Relaxed structures: Ag3Au2InSn2

A uniaxial stress strained Ag3Au2InSn2 along [001]. Positive strain is tensile. Indices refer to the conventional cell of the ordered crystal (Pm). The atoms and the rest of the lattice relaxed, so that the only stress is the imposed one.

Ag3Au2InSn2 (Pm), -0.8% uniaxial strain along [001], relaxed in r2SCAN (VASP):
{"group": "Pm", "cell": {"a": 5.674, "b": 4.195, "c": 7.061, "beta": 99.74}, "sites": [["Ag", "1a", 0.0978, 0, 0.8814], ["Ag", "1a", 0.6007, 0, 0.8912], ["Ag", "1b", 0.8919, 0.5, 0.1158], ["Au", "1a", 0.2077, 0, 0.318], ["Au", "1b", 0.7959, 0.5, 0.6845], ["In", "1b", 0.3929, 0.5, 0.0951], ["Sn", "1a", 0.7358, 0, 0.4158], ["Sn", "1b", 0.2774, 0.5, 0.5981]]}

Ag3Au2InSn2 (Pm), -0.8% uniaxial strain along [001], relaxed in PBEsol (VASP):
{"group": "Pm", "cell": {"a": 5.614, "b": 4.215, "c": 6.842, "beta": 99.23}, "sites": [["Ag", "1a", 0.1009, 0, 0.8701], ["Ag", "1a", 0.611, 0, 0.9048], ["Ag", "1b", 0.8923, 0.5, 0.1266], ["Au", "1a", 0.2058, 0, 0.3094], ["Au", "1b", 0.7936, 0.5, 0.6919], ["In", "1b", 0.388, 0.5, 0.0864], ["Sn", "1a", 0.7323, 0, 0.4188], ["Sn", "1b", 0.2762, 0.5, 0.5919]]}

Ag3Au2InSn2 (Pm), -1.6% uniaxial strain along [001], relaxed in r2SCAN (VASP):
{"group": "Pm", "cell": {"a": 5.672, "b": 4.221, "c": 7.004, "beta": 99.43}, "sites": [["Ag", "1a", 0.0981, 0, 0.8793], ["Ag", "1a", 0.6029, 0, 0.8942], ["Ag", "1b", 0.8917, 0.5, 0.1181], ["Au", "1a", 0.2085, 0, 0.3171], ["Au", "1b", 0.795, 0.5, 0.6851], ["In", "1b", 0.3912, 0.5, 0.0929], ["Sn", "1a", 0.7355, 0, 0.4167], ["Sn", "1b", 0.2772, 0.5, 0.5965]]}

Ag3Au2InSn2 (Pm), -1.6% uniaxial strain along [001], relaxed in PBEsol (VASP):
{"group": "Pm", "cell": {"a": 5.613, "b": 4.238, "c": 6.787, "beta": 98.94}, "sites": [["Ag", "1a", 0.102, 0, 0.8669], ["Ag", "1a", 0.6143, 0, 0.909], ["Ag", "1b", 0.8919, 0.5, 0.1298], ["Au", "1a", 0.2056, 0, 0.3079], ["Au", "1b", 0.7929, 0.5, 0.6928], ["In", "1b", 0.386, 0.5, 0.0839], ["Sn", "1a", 0.7312, 0, 0.4198], ["Sn", "1b", 0.276, 0.5, 0.5899]]}

Ag3Au2InSn2 (Pm), -2.4% uniaxial strain along [001], relaxed in r2SCAN (VASP):
{"group": "Pm", "cell": {"a": 5.671, "b": 4.244, "c": 6.947, "beta": 99.09}, "sites": [["Ag", "1a", 0.0988, 0, 0.8769], ["Ag", "1a", 0.6055, 0, 0.8977], ["Ag", "1b", 0.8913, 0.5, 0.1206], ["Au", "1a", 0.2089, 0, 0.3161], ["Au", "1b", 0.7943, 0.5, 0.6857], ["In", "1b", 0.3894, 0.5, 0.0907], ["Sn", "1a", 0.7348, 0, 0.4175], ["Sn", "1b", 0.2771, 0.5, 0.5949]]}

Ag3Au2InSn2 (Pm), -2.4% uniaxial strain along [001], relaxed in PBEsol (VASP):
{"group": "Pm", "cell": {"a": 5.612, "b": 4.263, "c": 6.732, "beta": 98.7}, "sites": [["Ag", "1a", 0.1029, 0, 0.8633], ["Ag", "1a", 0.6175, 0, 0.9136], ["Ag", "1b", 0.8917, 0.5, 0.1333], ["Au", "1a", 0.2062, 0, 0.3063], ["Au", "1b", 0.7914, 0.5, 0.6938], ["In", "1b", 0.3842, 0.5, 0.0809], ["Sn", "1a", 0.7309, 0, 0.421], ["Sn", "1b", 0.2752, 0.5, 0.5878]]}

Ag3Au2InSn2 (Pm), -2.4% uniaxial strain along [001], other dimensions held, relaxed in r2SCAN (VASP):
{"group": "Pm", "cell": {"a": 5.672, "b": 4.169, "c": 6.947, "beta": 99.72}, "sites": [["Ag", "1a", 0.0976, 0, 0.8787], ["Ag", "1a", 0.6015, 0, 0.8923], ["Ag", "1b", 0.8914, 0.5, 0.1192], ["Au", "1a", 0.2086, 0, 0.3186], ["Au", "1b", 0.7955, 0.5, 0.6832], ["In", "1b", 0.3918, 0.5, 0.095], ["Sn", "1a", 0.7343, 0, 0.4118], ["Sn", "1b", 0.2793, 0.5, 0.6012]]}

Ag3Au2InSn2 (Pm), -2.4% uniaxial strain along [001], other dimensions held, relaxed in PBEsol (VASP):
{"group": "Pm", "cell": {"a": 5.611, "b": 4.191, "c": 6.731, "beta": 99.27}, "sites": [["Ag", "1a", 0.1015, 0, 0.8664], ["Ag", "1a", 0.6128, 0, 0.907], ["Ag", "1b", 0.8915, 0.5, 0.1308], ["Au", "1a", 0.2063, 0, 0.3096], ["Au", "1b", 0.7931, 0.5, 0.691], ["In", "1b", 0.3864, 0.5, 0.0859], ["Sn", "1a", 0.7307, 0, 0.4161], ["Sn", "1b", 0.2777, 0.5, 0.5933]]}
